Relaxed structures: BaCaW2O8

Biaxial strain was applied to BaCaW2O8 in the (001) plane. Positive strain is tensile. The atoms and the rest of the lattice relaxed, so that the only stress is the imposed one.

BaCaW2O8 (I-4), -0.5% biaxial strain in the (001) plane, relaxed in PBEsol (GPAW):
{"group": "I-4", "cell": {"a": 5.418, "c": 11.969}, "sites": [["Ba", "2b", 0, 0, 0.5], ["Ca", "2d", 0, 0.5, 0.75], ["O", "8g", 0.1244, 0.7597, 0.9145], ["O", "8g", 0.1567, 0.2698, 0.3294], ["W", "2a", 0, 0, 0], ["W", "2c", 0, 0.5, 0.25]]}

BaCaW2O8 (I-4), -1% biaxial strain in the (001) plane, relaxed in PBEsol (GPAW):
{"group": "I-4", "cell": {"a": 5.391, "c": 12.03}, "sites": [["Ba", "2b", 0, 0, 0.5], ["Ca", "2d", 0, 0.5, 0.75], ["O", "8g", 0.1248, 0.759, 0.9147], ["O", "8g", 0.1569, 0.2683, 0.329], ["W", "2a", 0, 0, 0], ["W", "2c", 0, 0.5, 0.25]]}

BaCaW2O8 (I-4), -1.5% biaxial strain in the (001) plane, relaxed in PBEsol (GPAW):
{"group": "I-4", "cell": {"a": 5.364, "c": 12.093}, "sites": [["Ba", "2b", 0, 0, 0.5], ["Ca", "2d", 0, 0.5, 0.75], ["O", "8g", 0.1251, 0.7583, 0.9149], ["O", "8g", 0.1571, 0.2669, 0.3285], ["W", "2a", 0, 0, 0], ["W", "2c", 0, 0.5, 0.25]]}

BaCaW2O8 (I-4), -1.5% biaxial strain in the (001) plane, other dimensions held, relaxed in PBEsol (GPAW):
{"group": "I-4", "cell": {"a": 5.364, "c": 11.909}, "sites": [["Ba", "2b", 0, 0, 0.5], ["Ca", "2d", 0, 0.5, 0.75], ["O", "8g", 0.1272, 0.7592, 0.9138], ["O", "8g", 0.16, 0.2689, 0.3296], ["W", "2a", 0, 0, 0], ["W", "2c", 0, 0.5, 0.25]]}
